Relaxed structures: HgO

In HgO, one Hg atom in 12 was replaced by Sb, Te or Bi. All runs used one cell of 24 atoms, in which the atoms and the lattice relaxed.

HgO (P3221), relaxed in LDA (VASP):
{"group": "P3_221", "cell": {"a": 3.517, "c": 8.588}, "sites": [["Hg", "3a", 0, 0.2627, "1/3"], ["O", "3b", 0, 0.5153, "5/6"]]}

Sb substituting for Hg in HgO (P3221), 1 in 12, relaxed in r2SCAN+rVV10 (our DFT code) (doubtful):
24
Lattice="3.5523 -6.0742 0.1727 3.5523 6.0742 -0.1727 0 -0.2499 8.7555" pbc="T T T"
Hg 3.167 5.161 -0.139
Hg 4.873 2.229 -0.004
O 3.634 2.98 1.44
O 3.634 -3.063 1.478
O 2.009 -0.042 1.459
O 5.52 -0.042 1.459
Hg 4.873 -2.313 2.923
Hg 3.239 0.786 2.913
Hg 1.253 -2.108 3.048
Hg 3.167 -5.244 3.057
O 6.128 -1.718 4.404
O 4.465 1.451 4.456
O 4.418 -4.589 4.562
O 2.206 -1.255 4.783
Hg 2.769 2.776 5.727
Sb 0.81 -0.167 5.837
Hg 4.609 -0.167 5.837
Hg 2.769 -3.109 5.947
O 2.206 0.921 6.89
O 4.418 4.256 7.111
O 4.465 -1.784 7.218
O 6.128 1.384 7.27
Hg 1.253 1.775 8.626
Hg 3.239 -1.119 8.761

Sb substituting for Hg in HgO (P3221), 1 in 12, relaxed in rVV10 (our DFT code):
24
Lattice="3.6628 -6.1835 0.1978 3.6628 6.1835 -0.1978 0 -0.2868 8.8881" pbc="T T T"
Hg 3.234 5.214 -0.152
Hg 5.069 2.224 -0.058
O 3.771 2.985 1.393
O 2.04 -0.048 1.481
O 5.671 -0.048 1.481
O 3.771 -3.081 1.569
Hg 3.315 0.809 2.944
Hg 5.069 -2.319 3.021
Hg 3.234 -5.31 3.115
Hg 1.308 -2.156 3.051
O 6.384 -1.731 4.522
O 4.584 1.453 4.517
O 4.498 -4.656 4.664
O 2.294 -1.311 4.843
Hg 2.857 2.802 5.82
Sb 0.853 -0.191 5.925
Hg 4.717 -0.191 5.925
Hg 2.857 -3.184 6.031
O 2.294 0.928 7.008
O 4.498 4.274 7.187
O 4.584 -1.835 7.333
O 6.384 1.349 7.329
Hg 1.308 1.774 8.8
Hg 3.315 -1.191 8.906

Sb substituting for Hg in HgO (P3221), 1 in 12, relaxed in LDA (VASP):
24
Lattice="3.4951 -6.0005 0.1559 3.4951 6.0005 -0.1559 0 -0.2276 8.5826" pbc="T T T"
Hg 3.05 5.025 -0.116
Hg 1.213 1.948 0.033
O 3.4 2.858 1.288
O 1.864 -0.038 1.43
O 5.312 -0.038 1.43
O 3.4 -2.934 1.573
Hg 1.213 -2.024 2.828
Hg 4.769 -2.181 2.929
Hg 3.134 0.862 2.854
Hg 3.05 -5.101 2.977
O 2.683 4.335 4.181
O 4.469 1.468 4.361
O 4.39 -4.493 4.458
O 2.251 -1.228 4.647
Sb 0.85 -0.152 5.722
Hg 4.578 -0.152 5.722
Hg 2.784 2.749 5.677
Hg 2.784 -3.053 5.766
O 2.251 0.924 6.796
O 4.39 4.189 6.986
O 4.469 -1.771 7.082
O 2.683 -4.638 7.263
Hg 4.769 1.877 8.514
Hg 3.134 -1.165 8.59

Bi substituting for Hg in HgO (P3221), 1 in 12, relaxed in r2SCAN+rVV10 (our DFT code):
24
Lattice="3.5846 -6.1047 0.2308 3.5846 6.1047 -0.2308 0 -0.3257 8.7537" pbc="T T T"
Hg 1.319 2.136 -0.074
Hg 3.158 5.137 -0.146
O 3.743 2.905 1.32
O 1.953 -0.054 1.459
O 5.523 -0.054 1.459
O 3.743 -3.013 1.598
Hg 3.201 0.751 2.9
Hg 5.002 -2.276 3.043
Hg 1.319 -2.244 2.992
Hg 3.158 -5.246 3.064
O 2.712 4.386 4.304
O 4.443 1.364 4.441
O 4.392 -4.55 4.54
O 2.309 -1.44 4.676
Hg 2.764 2.756 5.743
Bi 0.783 -0.217 5.836
Hg 4.516 -0.217 5.836
Hg 2.764 -3.19 5.929
O 2.309 1.006 6.996
O 4.392 4.116 7.131
O 4.443 -1.799 7.231
O 2.712 -4.821 7.368
Hg 5.002 1.842 8.629
Hg 3.201 -1.185 8.771

Bi substituting for Hg in HgO (P3221), 1 in 12, relaxed in rVV10 (our DFT code):
24
Lattice="3.6714 -6.2346 0.2479 3.6714 6.2346 -0.2479 0 -0.3511 8.9128" pbc="T T T"
Hg 3.224 5.229 -0.157
Hg 1.358 2.174 -0.067
O 3.854 2.959 1.321
O 1.993 -0.059 1.485
O 5.654 -0.059 1.485
O 3.854 -3.076 1.65
Hg 3.267 0.774 2.948
Hg 1.358 -2.291 3.038
Hg 3.224 -5.346 3.128
Hg 5.14 -2.309 3.115
O 2.783 4.503 4.396
O 4.527 1.397 4.525
O 4.471 -4.654 4.65
O 2.374 -1.48 4.754
Hg 2.846 2.804 5.846
Bi 0.815 -0.234 5.942
Hg 4.621 -0.234 5.942
Hg 2.846 -3.272 6.038
O 2.374 1.011 7.13
O 4.471 4.186 7.234
O 4.527 -1.865 7.359
O 2.783 -4.971 7.488
Hg 5.14 1.841 8.769
Hg 3.267 -1.243 8.936

Bi substituting for Hg in HgO (P3221), 1 in 12, relaxed in LDA (VASP):
24
Lattice="3.5166 -6.0536 0.1855 3.5166 6.0536 -0.1855 0 -0.2638 8.6016" pbc="T T T"
Hg 3.047 5.036 -0.101
Hg 1.265 2.06 -0.002
O 3.56 2.872 1.292
O 1.826 -0.044 1.434
O 5.323 -0.044 1.434
O 3.56 -2.96 1.575
Hg 3.1 0.834 2.845
Hg 1.265 -2.148 2.869
Hg 3.047 -5.124 2.968
Hg 4.858 -2.172 2.985
O 2.713 4.424 4.253
O 4.371 -4.447 4.411
O 4.413 1.43 4.362
O 2.345 -1.383 4.552
Bi 0.826 -0.176 5.734
Hg 4.484 -0.176 5.734
Hg 2.781 2.779 5.678
Hg 2.781 -3.131 5.791
O 2.345 1.032 6.917
O 4.413 -1.782 7.107
O 4.371 4.096 7.058
O 2.713 -4.776 7.216
Hg 4.858 1.82 8.483
Hg 3.1 -1.186 8.624
